Trigonal TbYZr2Ru4Cu4 from first principles

TbYZr2Ru4Cu4 was derived from YZrRu2Cu2 (P3m1; itself made from ZrRu2 by substitution) by replacing 50% of the Y by Tb in an ordered pattern.

Method
PBEsol: plane-wave DFT, gave the structure
PET-OMat-S: machine-learned potential, relaxed for itself

Computing times, on virtual CPUs of a shared Intel Xeon (Granite Rapids) server
Method | k-points | One run
PBEsol | 7×7×4 | 1.7 min on 16 CPUs
PET-OMat-S | n/a | under 1 s on 1 CPU
One run is the wall time to compute the 12-atom cell from scratch, at fixed geometry with those k-points, plus any analysis of its bands, orbitals and charges, which differs between methods.

The density of states is a broadened average over interpolated bands, and can be 20% or more from the value at the Fermi level itself. PBEsol: Without U the 4f levels lie too near the Fermi level. The spins were started parallel, and another order may lie lower.

Properties
Property | PBEsol | PET-OMat-S
Formation energy (eV/atom) | −0.235 | −0.248
Spin moment per atom (μB) | 0.48 | n/a
Volume per atom (Å³) | 16.07 | 16.75
Bulk modulus (GPa) | n/a | 128
Density of states within 0.4 eV of E_F (states/eV per atom) | 1.28 | n/a

It has no band gap in PBEsol, and the states at the Fermi level are mainly Tb f and Ru d. r2SCAN in a DFT program has no result, as it didn't converge within the allowed steps.

Stability
At 0 K, PET-OMat-S finds no imaginary vibration in a supercell of 48 atoms.

Structure
data_TbYZr2Ru4Cu4
_symmetry_space_group_name_H-M 'P3m1'
_symmetry_Int_Tables_number 156
_cell_length_a 5.149
_cell_length_b 5.149
_cell_length_c 8.402
_cell_angle_alpha 90
_cell_angle_beta 90
_cell_angle_gamma 120
loop_
_atom_site_label
_atom_site_fract_x
_atom_site_fract_y
_atom_site_fract_z
Cu1 0.5021 0.0042 0.7536
Cu2 0.3333 0.6667 0.5037
Tb1 0.6667 0.3333 0.4256
Y1 0 0 0.5712
Zr1 0 0 0.95
Zr2 0.6667 0.3333 0.0541
Ru1 0.1649 0.3298 0.2446
Ru2 0.3333 0.6667 0.0007